SnSi2C3 (Cm)

The starting structure is that of SiC (F-43m), with 1/3 of the Si replaced by Sn in one ordered arrangement.

The geometry is from PBE (our DFT code, 420 eV cutoff) under symmetry constraints. Single-point runs followed with the hybrid HSE06@PBE (GPAW). Values from the machine-learned potential PET-OMat-S follow a separate relaxation.

Computing times, on virtual CPUs of a shared Intel Xeon (Granite Rapids) server
Method | k-points | One run
PBE (our DFT code) | 8×5×8 | 3 min on 1 CPU
r2SCAN (our DFT code) | 8×5×8 | 1.9 min on 1 CPU
HSE06@PBE (GPAW) | 5×3×5 | not given
PET-OMat-S | n/a | under 1 s on 1 CPU
One run is the wall time to compute the 12-atom cell from scratch, at fixed geometry with those k-points, plus any analysis of its bands, orbitals and charges, which differs between methods.

The HSE06@PBE k-mesh misses a band edge, which was reached by a step of 0.54 eV along the PBE bands. The formation energy's elemental references include diamond-cubic C.

The crystal is monoclinic (Cm). Its primitive cell in extended XYZ format, in Å:
12
Lattice="-3.2602 0 0 0 1.8912 -5.3518 1.6301 -8.4919 -0.0002" pbc="T T T"
C -1.63 -6.435 -5.294
C -1.63 -0.929 -5.176
C 0 -3.95 -5.256
C 0 -7.538 -2.648
C 0 -1.912 -2.853
C -1.63 -4.709 -2.821
Si -1.63 -0.936 -3.341
Si 0 -3.807 -3.402
Si -1.63 -6.583 -3.349
Si 0 -7.534 -0.635
Sn 0 -1.828 -0.686
Sn -1.63 -4.762 -0.664

Si has 4 C at 1.84 to 2.02 Å; Sn has 4 C at 2.09 to 2.17 Å.

At 0 K, PET-OMat-S finds no imaginary vibration in a supercell of 24 atoms. In PBE it is unstable against its elements.

Property | Method and value
Band gap (eV) | PBE gives 0.94, HSE06@PBE gives 1.76
Formation energy (eV/atom) | PBE gives 0.207, PET-OMat-S gives 0.207
Volume per atom (Å³) | PBE gives 12.35, PET-OMat-S gives 12.36
Bulk modulus (GPa) | PBE gives 175, PET-OMat-S gives 171
Harmonic-mean electron mass (m_e) | PBE gives 0.318
Harmonic-mean hole mass (m_e) | PBE gives 0.45

In PBE the gap is indirect; the valence edge is mainly C p.